Relaxed structures from a DFT study of interstitial O in InP (F-43m)

They can include metastable forms and reference structures, such as a clean host or a free molecule. Learned potentials proposed many of the starting structures, and made any amorphous part.

A periodic cell (In27OP27, charge -2), relaxed in r2SCAN+rVV10:
55
Lattice="-8.8286 0 8.8286 0 8.8286 8.8286 -8.8286 8.8286 0" pbc="T T T"
In -2.94 2.942 0.03
In -5.893 5.891 0.033
In -2.936 0.039 2.939
In -0.03 2.942 2.943
In -8.795 5.892 2.937
In -2.944 5.888 2.944
In -5.888 8.806 2.941
P -4.414 4.403 4.419
P -7.36 7.361 4.421
P -10.287 10.287 4.428
In -5.894 0.04 5.894
In -8.803 2.943 5.889
In -5.886 5.888 5.889
In -0.034 5.893 5.894
In -2.94 8.808 5.89
In -11.767 11.767 5.894
In -8.832 8.818 5.956
P -10.373 7.279 7.287
P -7.304 10.344 7.307
P -7.363 4.418 7.365
P -4.418 7.361 7.364
P -13.234 10.287 7.372
P -10.287 13.231 7.371
In -8.828 0.005 8.832
In -5.888 2.942 8.801
In -2.935 5.892 8.797
In -8.827 5.959 8.831
In -11.703 8.82 8.826
In -5.955 8.818 8.835
In -8.829 11.701 8.831
P -13.237 13.243 10.17
P -10.294 4.419 10.296
P -13.237 7.361 10.296
P -16.182 10.301 10.306
P -4.423 10.289 10.291
P -7.367 13.23 10.291
P -10.299 16.182 10.304
P -7.279 7.274 10.381
P -10.352 10.344 10.357
In -8.823 8.818 11.705
In -5.891 11.768 11.768
In -11.947 11.953 11.945
In -14.526 14.534 11.962
P -10.296 7.361 13.24
P -13.242 10.177 13.244
P -7.37 10.29 13.236
O -13.245 13.242 13.245
P -10.172 13.244 13.238
P -13.242 16.324 13.247
P -16.316 13.241 13.252
In -14.542 11.95 14.543
In -11.961 14.535 14.53
P -10.301 10.3 16.186
P -16.185 16.182 16.189
P -13.248 13.242 16.318

A periodic cell (In27OP27), relaxed in r2SCAN+rVV10:
55
Lattice="-8.8286 0 8.8286 0 8.8286 8.8286 -8.8286 8.8286 0" pbc="T T T"
In -5.899 2.977 2.945
In -2.934 5.88 2.956
In -5.899 8.81 2.958
In -8.832 11.771 2.982
In -3.075 0.025 3.055
P -4.416 4.411 4.428
P -7.368 7.329 4.425
P -10.313 10.288 4.437
In -2.932 2.962 5.894
In -5.897 5.869 5.903
In -8.835 8.813 5.895
In -2.945 8.813 5.907
In -6.233 0.246 6.228
P -7.341 10.282 7.346
P -10.253 13.24 7.337
P -7.352 4.363 7.367
P -10.276 7.299 7.356
P -4.415 7.33 7.372
P -13.194 10.266 7.368
In -8.816 5.848 8.845
In -14.713 5.916 8.802
In -11.751 8.763 8.835
In -5.887 8.816 8.836
In -14.729 11.688 8.817
In -8.816 11.752 8.819
In -2.982 11.79 8.842
In -11.755 14.676 8.805
In -9.015 17.643 9.012
P -13.174 13.081 10.199
P -10.304 4.392 10.319
P -13.244 7.338 10.317
P -7.318 7.296 10.3
P -10.247 10.225 10.281
P -16.22 10.27 10.333
P -4.445 10.308 10.315
P -7.355 13.247 10.278
P -10.45 16.139 10.439
In -14.655 14.534 11.598
In -8.79 8.765 11.782
In -11.735 11.679 11.752
In -8.825 14.692 11.767
P -13.185 15.866 13.141
P -13.236 10.269 13.248
P -7.385 10.32 13.226
P -10.247 13.14 13.204
P -16.153 13.245 13.227
P -10.29 7.343 13.261
O -14.398 16.164 14.138
In -8.851 11.739 14.739
In -14.699 11.774 14.706
In -11.651 14.605 14.689
In -17.587 14.745 14.704
P -10.335 10.286 16.231
P -13.241 13.26 16.172
P -16.37 16.21 16.385

A periodic cell (In27OP27), relaxed in r2SCAN+rVV10:
55
Lattice="-8.8286 0 8.8286 0 8.8286 8.8286 -8.8286 8.8286 0" pbc="T T T"
In -2.994 2.991 0.021
In -3.072 0.05 3.039
In -5.91 2.992 2.962
In -2.938 5.901 2.964
In -5.908 8.834 2.962
In -8.835 11.792 2.981
P -4.42 4.43 4.434
P -7.377 7.35 4.428
P -10.316 10.306 4.432
In -2.938 2.972 5.893
In -11.692 5.83 5.878
In -5.903 5.892 5.904
In -8.841 8.837 5.897
In -2.948 8.835 5.907
In -6.253 0.253 6.233
P -7.344 10.303 7.348
P -10.255 13.251 7.333
P -7.361 4.39 7.37
P -10.281 7.327 7.365
P -4.417 7.349 7.371
P -13.2 10.268 7.361
In -14.731 5.931 8.831
In -11.756 8.787 8.848
In -5.887 8.836 8.834
In -14.736 11.7 8.803
In -8.823 11.767 8.823
In -11.754 14.691 8.798
In -8.817 5.877 8.852
In -0.194 8.842 9.007
P -13.172 13.086 10.183
P -10.307 4.419 10.322
P -7.312 7.32 10.305
P -13.252 7.359 10.327
P -10.248 10.243 10.295
P -16.224 10.291 10.328
P -4.458 10.335 10.319
P -7.372 13.259 10.296
P -10.451 16.158 10.43
In -14.646 14.541 11.581
In -8.784 8.783 11.794
In -11.738 11.702 11.759
In -8.841 14.713 11.777
P -13.201 15.905 13.117
P -7.409 10.355 13.245
P -10.284 13.187 13.22
P -16.151 13.265 13.218
P -10.292 7.363 13.267
P -13.243 10.292 13.251
O -14.488 16.223 14.011
In -14.706 11.797 14.708
In -8.877 11.782 14.744
In -17.587 14.757 14.7
P -10.349 10.317 16.235
P -13.261 13.288 16.184
P -16.378 16.219 16.393

A periodic cell (In27OP27), relaxed in r2SCAN+rVV10:
55
Lattice="-8.8286 0 8.8286 0 8.8286 8.8286 -8.8286 8.8286 0" pbc="T T T"
In -2.965 5.886 2.95
In -5.921 8.833 2.947
In -11.681 8.774 2.992
In -8.856 11.791 2.994
P -7.344 7.13 4.171
P -4.498 4.454 4.396
P -10.429 10.429 4.456
O -8.706 7.751 4.71
In -3.078 3.04 5.91
In -11.704 5.903 5.853
In -5.951 5.906 5.898
In -0.02 5.887 5.902
In -14.714 8.829 5.9
In -2.965 8.82 5.899
In -9.19 9.112 6.201
P -7.405 4.431 7.382
P -4.428 7.327 7.363
P -13.3 10.324 7.398
P -7.303 10.253 7.351
P -10.319 13.228 7.366
P -10.417 7.358 7.498
In -8.849 11.697 8.772
In -2.935 11.748 8.835
In -11.782 14.708 8.844
In -8.827 17.641 8.839
In -5.949 2.968 8.868
In -8.852 5.9 8.878
In -11.892 8.841 8.918
In -5.864 8.794 8.872
P -7.272 13.07 10.149
P -10.321 4.404 10.326
P -13.313 7.324 10.33
P -7.362 7.35 10.339
P -4.349 10.233 10.326
P -16.236 10.307 10.336
P -10.32 10.284 10.306
P -13.255 13.235 10.321
P -10.26 16.124 10.299
In -8.769 14.486 11.552
In -8.848 8.829 11.791
In -5.853 11.706 11.76
In -11.776 11.771 11.788
In -14.705 14.716 11.8
P -13.25 10.281 13.236
P -10.261 13.235 13.207
P -10.321 7.345 13.254
P -7.356 10.287 13.251
P -16.188 13.247 13.268
P -13.225 16.183 13.264
In -14.7 11.774 14.701
In -8.834 11.769 14.716
P -13.183 13.22 16.146
P -10.293 10.276 16.185
P -16.183 16.17 16.191
In -14.683 14.677 17.596

A periodic cell (In64OP64), relaxed in r2SCAN+rVV10:
129
Lattice="-11.7714 0 11.7714 0 11.7714 11.7714 -11.7714 11.7714 0" pbc="T T T"
In -0.144 0.024 0.14
In -2.955 5.885 2.954
In -5.888 8.825 2.951
In -8.848 11.766 2.952
In -11.805 14.708 2.974
P -4.427 4.412 4.425
P -7.366 7.354 4.418
P -10.315 10.289 4.421
P -13.278 13.226 4.436
In -5.954 0.023 5.932
In -2.956 2.947 5.903
In -8.836 2.969 5.891
In -5.89 5.895 5.893
In -8.839 8.82 5.89
In -2.939 8.825 5.892
In -11.786 11.762 5.893
In -5.889 11.757 5.89
In -8.832 14.7 5.886
In -11.77 17.665 5.91
P -7.366 4.425 7.366
P -10.311 7.346 7.361
P -4.412 7.354 7.365
P -13.254 10.284 7.361
P -7.362 10.286 7.36
P -16.201 13.244 7.37
P -10.304 13.228 7.358
P -13.246 16.185 7.367
In -5.888 2.961 8.826
In -8.844 5.882 8.842
In -11.783 8.815 8.833
In -5.889 8.82 8.834
In -14.723 11.763 8.829
In -8.834 11.758 8.831
In -2.949 11.765 8.845
In -11.766 14.712 8.827
In -5.888 14.7 8.83
In -14.707 17.664 8.842
In -9.161 0.247 9.152
P -10.311 4.399 10.31
P -13.252 7.335 10.302
P -7.361 7.345 10.306
P -16.183 10.271 10.29
P -10.303 10.282 10.301
P -4.421 10.29 10.309
P -13.24 13.231 10.291
P -7.36 13.229 10.301
P -19.104 13.258 10.33
P -16.18 16.181 10.304
P -10.292 16.19 10.289
P -13.215 19.139 10.281
In -11.786 5.872 11.78
In -14.715 8.816 11.775
In -8.834 8.813 11.777
In -20.605 8.856 11.756
In -17.66 11.727 11.771
In -11.77 11.763 11.767
In -5.896 11.76 11.781
In -20.614 14.703 11.788
In -14.709 14.7 11.765
In -8.829 14.715 11.762
In -2.984 14.714 11.799
In -17.66 17.644 11.772
In -11.769 17.657 11.763
In -5.918 17.676 11.771
In -14.707 20.583 11.759
P -10.305 7.333 13.245
P -16.195 7.352 13.247
P -13.235 10.282 13.237
P -7.363 10.284 13.249
P -16.176 13.208 13.224
P -10.294 13.234 13.235
P -19.117 16.136 13.223
P -13.233 16.17 13.232
P -7.375 16.192 13.244
P -16.171 19.105 13.228
P -10.299 19.134 13.23
P -13.262 4.406 13.257
P -19.139 10.294 13.258
P -22.099 13.249 13.272
P -4.445 13.232 13.272
P -13.339 22.049 13.332
In -11.771 8.816 14.716
In -14.703 11.755 14.71
In -8.833 11.763 14.716
In -17.648 14.669 14.702
In -11.767 14.7 14.709
In -5.911 14.727 14.723
In -20.624 17.569 14.664
In -14.709 17.633 14.705
In -8.846 17.665 14.714
In -17.646 20.572 14.69
In -11.776 20.587 14.714
In -14.802 23.524 14.791
P -19.072 18.977 16.065
P -13.244 7.35 16.193
P -16.181 10.293 16.189
P -10.278 10.266 16.184
P -19.132 13.226 16.188
P -13.212 13.204 16.183
P -7.385 13.255 16.192
P -16.16 16.126 16.162
P -22.092 16.17 16.203
P -10.314 16.186 16.183
P -13.244 19.109 16.177
P -16.262 22.041 16.25
In -20.547 20.434 17.475
In -14.698 14.666 17.646
In -17.636 17.583 17.637
In -14.707 20.58 17.649
In -11.75 11.728 17.671
In -11.783 17.649 17.661
P -19.019 21.77 18.97
P -13.245 10.296 19.142
P -16.186 13.226 19.132
P -10.349 13.29 19.119
P -19.133 16.169 19.131
P -13.252 16.16 19.117
P -16.113 19.02 19.087
P -22.043 19.149 19.106
O -20.218 22.112 19.961
In -11.816 14.728 20.615
In -14.698 17.598 20.617
In -20.594 17.672 20.588
In -17.533 20.487 20.561
In -23.494 20.635 20.591
P -13.279 13.253 22.1
P -16.215 16.18 22.09
P -19.128 19.156 22.052
P -22.24 22.097 22.249

A periodic cell (In27OP27), relaxed in r2SCAN+rVV10:
55
Lattice="-8.8286 0 8.8286 0 8.8286 8.8286 -8.8286 8.8286 0" pbc="T T T"
In -2.958 2.948 0.016
In -11.763 8.839 2.948
In -5.897 2.969 2.961
In -0.017 2.97 2.959
In -3.024 5.928 2.978
O -6.07 7.441 3.746
P -10.284 10.297 4.425
P -4.449 4.426 4.464
P -7.391 7.083 4.581
In -8.708 8.871 5.827
In -5.877 0.012 5.88
In -2.938 2.955 5.872
In -11.763 5.893 5.888
In -2.999 8.794 5.871
In -5.951 5.695 6.099
P -10.164 7.33 7.261
P -4.459 7.32 7.364
P -13.215 10.291 7.352
P -7.308 10.341 7.352
P -10.297 13.251 7.352
P -7.435 4.253 7.501
In -11.593 8.843 8.677
In -14.704 5.941 8.83
In -2.956 5.883 8.822
In -5.882 8.837 8.834
In -0.027 8.799 8.824
In -8.776 11.826 8.818
In -8.85 5.864 8.882
In -14.704 11.694 8.882
P -13.064 7.393 10.121
P -10.35 4.424 10.345
P -7.358 7.36 10.301
P -16.24 10.265 10.326
P -10.252 10.325 10.261
P -4.428 10.306 10.324
P -13.244 13.225 10.302
P -7.333 13.294 10.312
P -10.318 16.161 10.31
In -14.349 9.092 11.45
In -11.711 11.804 11.748
In -5.876 5.898 11.765
In -8.832 8.843 11.762
In -8.886 14.681 11.792
P -10.318 7.37 13.232
P -7.364 10.298 13.247
P -13.18 10.381 13.247
P -16.187 13.268 13.237
P -13.232 16.185 13.245
P -10.304 13.21 13.275
In -8.846 5.908 14.704
In -8.869 11.711 14.74
In -14.693 11.831 14.702
P -10.36 10.253 16.204
P -13.232 13.27 16.201
P -16.189 16.196 16.172

A periodic cell (In64OP64), relaxed in r2SCAN+rVV10:
129
Lattice="-11.7714 0 11.7714 0 11.7714 11.7714 -11.7714 11.7714 0" pbc="T T T"
In -2.944 2.946 0.01
In -2.945 0 2.947
In -0.012 2.946 2.938
In -11.759 8.824 2.944
In -5.889 2.952 2.957
In -3.004 5.916 2.966
In -8.829 11.783 2.956
O -6.114 7.44 3.762
P -10.279 10.291 4.415
P -13.236 13.235 4.415
P -4.442 4.418 4.45
P -7.422 7.064 4.6
In -2.941 2.94 5.873
In -11.762 5.872 5.889
In -0.011 5.883 5.881
In -14.696 8.82 5.881
In -8.746 8.848 5.855
In -2.978 8.787 5.87
In -11.755 11.769 5.877
In -5.936 5.686 6.098
P -10.217 7.328 7.303
P -13.206 10.279 7.345
P -4.442 7.32 7.363
P -7.314 10.321 7.353
P -16.164 13.222 7.355
P -10.287 13.242 7.351
P -13.244 16.177 7.356
P -7.414 4.242 7.506
In -14.698 5.879 8.822
In -17.637 8.825 8.82
In -11.676 8.812 8.757
In -5.879 8.821 8.833
In -0.018 8.815 8.829
In -14.68 11.758 8.809
In -8.797 11.789 8.819
In -2.947 11.762 8.833
In -11.76 14.715 8.821
In -14.718 17.645 8.83
In -8.837 5.855 8.864
In -17.629 14.61 8.904
P -13.136 7.334 10.216
P -10.31 4.385 10.327
P -7.35 7.342 10.301
P -16.155 10.297 10.282
P -10.261 10.294 10.272
P -4.416 10.294 10.311
P -19.14 13.181 10.335
P -13.222 13.232 10.291
P -7.333 13.256 10.298
P -16.18 16.16 10.306
P -10.29 16.183 10.297
P -13.251 19.111 10.305
In -14.562 8.843 11.637
In -11.72 11.776 11.747
In -17.642 5.915 11.765
In -11.777 5.862 11.793
In -8.819 8.82 11.767
In -17.644 11.747 11.767
In -5.884 11.774 11.779
In -20.594 14.692 11.782
In -14.697 14.7 11.767
In -8.792 14.739 11.77
In -17.65 17.642 11.772
In -11.774 17.645 11.767
In -14.713 20.593 11.776
In -8.836 20.558 11.763
In -11.779 23.533 11.779
P -16.023 7.38 13.071
P -10.293 7.346 13.238
P -19.157 10.297 13.227
P -13.199 10.312 13.213
P -7.352 10.289 13.245
P -22.078 13.233 13.249
P -16.172 13.226 13.234
P -10.263 13.247 13.227
P -19.123 16.173 13.242
P -13.231 16.166 13.246
P -7.336 16.215 13.25
P -16.18 19.114 13.245
P -10.304 19.102 13.249
P -13.273 4.423 13.27
P -4.418 13.246 13.254
P -13.245 22.062 13.254
In -17.315 9.075 14.407
In -11.767 8.822 14.703
In -14.639 11.811 14.698
In -8.825 11.761 14.715
In -17.639 14.71 14.704
In -11.76 14.686 14.701
In -20.595 17.649 14.713
In -14.7 17.648 14.712
In -8.899 17.584 14.736
In -17.65 20.592 14.715
P -13.246 7.355 16.176
P -10.299 10.286 16.184
P -16.112 10.378 16.186
P -13.206 13.242 16.195
P -7.352 13.226 16.188
P -19.123 13.257 16.179
P -10.331 16.115 16.216
P -22.078 16.185 16.181
P -16.172 16.176 16.182
P -19.122 19.118 16.185
P -13.226 19.116 16.184
P -16.178 22.059 16.189
In -17.641 11.807 17.645
In -11.788 11.727 17.669
In -8.849 14.648 17.679
In -20.6 14.726 17.652
In -14.693 14.712 17.65
In -17.646 17.651 17.652
In -20.598 20.588 17.655
In -17.652 23.531 17.661
P -13.279 10.264 19.128
P -16.166 13.252 19.128
P -19.122 16.185 19.125
P -13.228 16.172 19.132
P -22.081 19.126 19.124
P -16.17 19.119 19.122
P -19.125 22.056 19.13
P -10.322 13.187 19.151
In -17.638 14.726 20.597
In -11.773 14.692 20.611
In -20.603 17.656 20.588
In -20.606 23.503 20.614
P -13.253 13.231 22.083
P -16.174 16.193 22.072
P -19.122 19.125 22.051
P -22.086 22.042 22.087

A periodic cell (In64OP64), relaxed in r2SCAN+rVV10:
129
Lattice="-11.7714 0 11.7714 0 11.7714 11.7714 -11.7714 11.7714 0" pbc="T T T"
In -0.017 2.946 2.942
In -2.951 5.88 2.933
In -11.7 8.793 2.974
In -8.842 11.794 2.967
P -7.302 7.122 4.158
P -4.447 4.419 4.387
P -10.419 10.438 4.436
P -13.32 13.293 4.397
O -8.656 7.75 4.707
In -3.002 2.975 5.881
In -11.716 5.907 5.851
In -5.909 5.875 5.885
In -0.014 5.884 5.881
In -14.711 8.83 5.886
In -2.954 8.826 5.882
In -11.889 11.871 5.902
In -8.844 14.716 5.889
In -9.168 9.116 6.171
P -4.421 7.342 7.348
P -13.264 16.183 7.345
P -7.39 4.427 7.368
P -13.283 10.322 7.377
P -7.318 10.304 7.367
P -10.319 13.246 7.363
P -16.221 13.26 7.36
P -10.407 7.366 7.481
In -5.916 2.959 8.837
In -2.949 5.885 8.827
In -5.872 8.799 8.845
In -14.763 11.788 8.84
In -8.838 11.76 8.815
In -11.795 14.72 8.824
In -8.831 17.648 8.819
In -11.767 20.594 8.825
In -8.841 5.902 8.858
In -11.876 8.845 8.91
P -7.341 13.19 10.248
P -10.313 4.415 10.31
P -13.307 7.342 10.335
P -7.358 7.358 10.32
P -16.22 10.307 10.314
P -10.317 10.303 10.3
P -4.396 10.281 10.295
P -13.26 13.242 10.298
P -19.15 13.25 10.307
P -16.194 16.187 10.301
P -10.308 16.175 10.286
P -13.24 19.118 10.293
In -8.852 14.622 11.677
In -8.844 2.948 11.783
In -11.788 5.887 11.774
In -14.759 8.829 11.784
In -8.845 8.833 11.773
In -5.882 11.748 11.754
In -17.69 11.781 11.787
In -11.794 11.768 11.771
In -14.723 14.718 11.774
In -17.651 17.658 11.784
In -11.769 17.656 11.766
In -14.69 20.595 11.779
In -8.823 20.587 11.769
In -11.764 23.529 11.773
P -7.286 16.018 13.073
P -13.256 4.406 13.235
P -16.203 7.33 13.226
P -10.311 7.354 13.242
P -13.262 10.288 13.237
P -7.357 10.292 13.237
P -22.084 13.245 13.25
P -16.194 13.243 13.244
P -10.309 13.228 13.23
P -4.39 13.2 13.219
P -19.13 16.185 13.247
P -13.238 16.18 13.239
P -16.172 19.127 13.247
P -10.265 19.086 13.236
P -19.16 10.308 13.259
P -13.196 22.034 13.256
In -8.773 17.439 14.494
In -8.837 5.884 14.713
In -17.656 8.825 14.684
In -11.785 8.826 14.711
In -14.717 11.773 14.71
In -8.831 11.765 14.703
In -17.65 14.725 14.718
In -11.767 14.71 14.712
In -5.862 14.664 14.69
In -14.698 17.657 14.716
In -17.656 20.594 14.711
In -14.695 23.507 14.696
P -10.266 16.183 16.146
P -13.257 7.352 16.18
P -16.189 10.291 16.168
P -10.303 10.292 16.176
P -13.237 13.235 16.176
P -7.357 13.233 16.175
P -19.129 13.259 16.191
P -22.083 16.183 16.183
P -16.172 16.186 16.189
P -19.131 19.123 16.18
P -13.229 19.131 16.189
P -16.183 22.064 16.181
In -17.646 11.78 17.628
In -5.888 11.768 17.65
In -8.828 14.713 17.644
In -8.832 8.824 17.651
In -11.768 11.767 17.651
In -14.693 14.714 17.653
In -17.656 17.654 17.651
P -13.237 10.288 19.119
P -16.169 13.228 19.112
P -10.293 13.236 19.12
P -19.128 16.178 19.121
P -13.2 16.187 19.096
P -22.074 19.119 19.12
P -16.182 19.122 19.122
P -19.129 22.065 19.121
In -14.703 11.761 20.593
In -8.827 11.768 20.596
In -17.653 14.694 20.573
In -11.763 14.711 20.591
In -14.696 17.638 20.562
In -17.657 20.595 20.592
P -16.16 16.157 22.026
P -13.227 13.227 22.062
P -19.127 19.118 22.059
P -22.063 22.061 22.067
In -14.708 14.696 23.525
In -17.633 17.63 23.483

A periodic cell (In27OP27), relaxed in r2SCAN+rVV10:
55
Lattice="-8.8286 0 8.8286 0 8.8286 8.8286 -8.8286 8.8286 0" pbc="T T T"
In -2.951 2.943 0.008
In -8.973 11.606 2.929
In -5.89 2.931 2.958
In -8.827 5.894 2.961
In -2.963 5.878 2.95
In -5.901 8.844 2.956
P -4.424 4.402 4.432
P -7.364 7.369 4.434
P -10.39 10.173 4.444
In -8.834 2.949 5.908
In -0.058 5.844 5.855
In -5.904 5.882 5.893
In -8.773 8.882 5.931
In -2.972 8.852 5.883
In -11.8 11.734 5.889
In -11.518 5.96 6.139
P -7.358 4.408 7.39
P -4.437 7.363 7.352
P -13.24 10.233 7.36
P -7.309 10.373 7.376
P -10.329 13.202 7.353
P -10.124 7.461 7.562
In -14.706 5.896 8.836
In -2.994 5.851 8.789
In -0.035 8.754 8.788
In -5.872 8.864 8.829
In -14.753 11.664 8.776
In -8.746 5.885 8.945
In -11.753 8.878 8.916
In -8.827 11.794 8.854
P -13.273 13.134 10.201
P -10.304 4.398 10.324
P -13.25 7.367 10.321
P -16.243 10.228 10.277
P -4.395 10.293 10.326
P -7.342 13.252 10.323
P -10.329 16.109 10.269
P -7.298 7.42 10.387
P -10.292 10.363 10.375
In -6.174 5.519 11.551
In -11.823 17.541 11.744
In -8.846 8.856 11.825
In -11.796 11.856 11.835
O -13.669 14.747 13.095
P -10.333 7.359 13.249
P -13.262 10.331 13.247
P -16.372 13.075 13.224
P -7.35 10.303 13.288
P -10.287 13.288 13.306
P -13.039 16.167 13.507
In -14.673 11.885 14.696
In -14.727 17.618 14.723
P -16.213 16.112 16.148
P -10.311 10.288 16.191
P -13.187 13.292 16.208

A periodic cell (In27OP27), relaxed in HSE06:
55
Lattice="-8.8286 0 8.8286 0 8.8286 8.8286 -8.8286 8.8286 0" pbc="T T T"
In -3.021 0.026 3.012
In -5.9 2.957 2.956
In -2.94 5.876 2.958
In -5.898 8.814 2.958
In -8.835 11.777 2.986
P -4.418 4.404 4.429
P -7.366 7.329 4.425
P -10.311 10.29 4.441
In -5.894 5.87 5.901
In -8.835 8.809 5.895
In -2.945 8.813 5.906
In -11.769 11.78 5.897
In -6.21 0.226 6.207
P -7.346 10.278 7.35
P -10.264 13.226 7.346
P -7.359 4.378 7.368
P -10.289 7.305 7.353
P -4.413 7.33 7.372
P -13.211 10.283 7.384
In -14.72 5.899 8.825
In -8.828 5.857 8.843
In -11.764 8.768 8.833
In -5.888 8.81 8.835
In -14.743 11.703 8.825
In -8.819 11.744 8.825
In -2.984 11.786 8.847
In -11.759 14.671 8.808
In -8.981 17.643 8.982
P -13.185 13.093 10.208
P -10.309 4.394 10.32
P -13.249 7.337 10.321
P -7.327 7.301 10.299
P -10.262 10.226 10.284
P -16.223 10.276 10.339
P -4.445 10.3 10.317
P -7.358 13.231 10.292
P -10.413 16.133 10.408
In -14.661 14.549 11.615
In -8.803 8.768 11.781
In -11.742 11.683 11.754
In -8.825 14.685 11.777
P -13.138 15.886 13.104
P -7.4 10.318 13.236
P -10.249 13.137 13.211
P -16.156 13.249 13.235
P -10.297 7.34 13.262
P -13.24 10.272 13.253
O -14.333 16.223 14.094
In -14.705 11.771 14.711
In -11.663 14.599 14.69
In -17.612 14.732 14.714
In -8.851 11.739 14.751
P -10.338 10.286 16.235
P -13.245 13.254 16.179
P -16.349 16.193 16.366

A periodic cell (In27OP27, charge -2), relaxed in HSE06:
55
Lattice="-8.8286 0 8.8286 0 8.8286 8.8286 -8.8286 8.8286 0" pbc="T T T"
In 0 0.003 0.002
In -2.941 2.941 0.036
In -5.895 5.892 0.041
In -2.937 0.045 2.94
In -0.036 2.941 2.943
In -8.788 5.892 2.937
In -5.89 8.797 2.941
P -4.413 4.406 4.417
P -7.368 7.367 4.434
P -10.281 10.281 4.438
In -5.893 0.047 5.894
In -8.795 2.942 5.889
In -5.889 5.889 5.893
In -0.043 5.891 5.896
In -2.939 8.799 5.891
In -11.765 11.764 5.894
In -8.832 8.82 5.978
P -10.378 7.269 7.279
P -7.29 10.354 7.294
P -7.372 4.429 7.374
P -4.43 7.369 7.372
P -13.221 10.281 7.38
P -10.283 13.216 7.379
In -5.889 2.941 8.794
In -2.934 5.893 8.79
In -8.828 5.979 8.833
In -11.68 8.82 8.827
In -5.977 8.819 8.836
In -8.828 11.677 8.831
P -13.237 13.242 10.168
P -10.286 4.427 10.289
P -13.226 7.368 10.29
P -16.183 10.301 10.306
P -4.433 10.282 10.285
P -7.373 13.218 10.286
P -10.301 16.182 10.305
P -7.272 7.266 10.388
P -10.365 10.356 10.368
In -8.824 8.819 11.681
In -11.767 5.89 11.768
In -5.892 11.764 11.767
In -11.952 11.958 11.951
In -14.523 14.532 11.963
P -10.287 7.368 13.229
P -13.243 10.175 13.245
P -7.376 10.281 13.225
O -13.244 13.247 13.244
P -10.17 13.244 13.239
P -13.243 16.326 13.246
P -16.318 13.243 13.251
In -14.537 11.957 14.537
In -11.963 14.534 14.526
P -10.302 10.301 16.185
P -16.184 16.181 16.185
P -13.249 13.243 16.319

A periodic cell (In27OP27), relaxed in DD-RSH-CAM:
55
Lattice="-8.8286 0 8.8286 0 8.8286 8.8286 -8.8286 8.8286 0" pbc="T T T"
In -3.034 0.034 3.025
In -5.901 2.96 2.954
In -2.941 5.877 2.96
In -5.899 8.813 2.959
In -8.832 11.779 2.984
P -4.418 4.404 4.429
P -7.368 7.33 4.426
P -10.308 10.295 4.44
In -5.893 5.871 5.901
In -8.836 8.809 5.896
In -2.946 8.813 5.906
In -11.766 11.782 5.898
In -6.205 0.21 6.198
P -7.346 10.279 7.349
P -10.26 13.23 7.346
P -7.355 4.377 7.365
P -10.288 7.302 7.354
P -4.414 7.331 7.374
P -13.206 10.274 7.375
In -14.72 5.899 8.823
In -8.825 5.853 8.842
In -11.762 8.766 8.833
In -5.889 8.81 8.836
In -14.741 11.695 8.817
In -8.819 11.744 8.825
In -2.982 11.788 8.844
In -11.758 14.672 8.809
In -8.991 17.643 8.991
P -13.183 13.087 10.202
P -10.31 4.396 10.321
P -13.25 7.338 10.321
P -7.326 7.299 10.299
P -10.26 10.225 10.283
P -16.222 10.276 10.338
P -4.445 10.305 10.315
P -7.361 13.235 10.29
P -10.426 16.135 10.421
In -14.656 14.548 11.613
In -8.802 8.765 11.779
In -11.74 11.682 11.753
In -8.827 14.686 11.777
P -13.153 15.895 13.117
P -7.395 10.314 13.231
P -10.248 13.135 13.21
P -16.153 13.252 13.233
P -10.296 7.341 13.263
P -13.24 10.274 13.253
O -14.337 16.225 14.098
In -8.846 11.734 14.749
In -14.705 11.771 14.711
In -11.663 14.6 14.689
In -17.607 14.733 14.714
P -10.337 10.286 16.233
P -13.244 13.257 16.178
P -16.355 16.193 16.373

A periodic cell (In27OP27, charge -2), relaxed in DD-RSH-CAM:
55
Lattice="-8.8286 0 8.8286 0 8.8286 8.8286 -8.8286 8.8286 0" pbc="T T T"
In -0.001 0.002 0.002
In -2.939 2.939 0.035
In -5.896 5.893 0.04
In -2.935 0.045 2.937
In -0.035 2.938 2.941
In -8.79 5.893 2.936
In -5.892 8.799 2.939
P -4.413 4.405 4.418
P -7.365 7.365 4.431
P -10.281 10.283 4.436
In -5.894 0.045 5.896
In -8.796 2.94 5.891
In -5.888 5.888 5.891
In -0.04 5.893 5.897
In -2.938 8.8 5.892
In -11.766 11.765 5.895
In -8.831 8.819 5.975
P -10.383 7.267 7.276
P -7.289 10.359 7.292
P -7.369 4.427 7.371
P -4.427 7.367 7.369
P -13.224 10.283 7.378
P -10.284 13.221 7.376
In -5.891 2.938 8.796
In -2.933 5.893 8.792
In -8.827 5.976 8.832
In -11.684 8.819 8.828
In -5.974 8.818 8.835
In -8.828 11.681 8.831
P -13.238 13.243 10.167
P -10.288 4.426 10.291
P -13.229 7.366 10.293
P -16.184 10.3 10.305
P -4.431 10.284 10.285
P -7.372 13.222 10.287
P -10.3 16.183 10.304
P -7.268 7.263 10.392
P -10.366 10.359 10.371
In -8.825 8.818 11.686
In -11.77 5.888 11.77
In -5.891 11.765 11.768
In -11.962 11.967 11.961
In -14.514 14.522 11.973
P -10.291 7.366 13.232
P -13.243 10.174 13.244
P -7.374 10.284 13.227
P -16.319 13.243 13.25
O -13.244 13.248 13.244
P -10.169 13.244 13.24
P -13.242 16.328 13.246
In -14.527 11.967 14.527
In -11.972 14.525 14.517
P -10.301 10.3 16.186
P -16.185 16.183 16.187
P -13.247 13.243 16.321
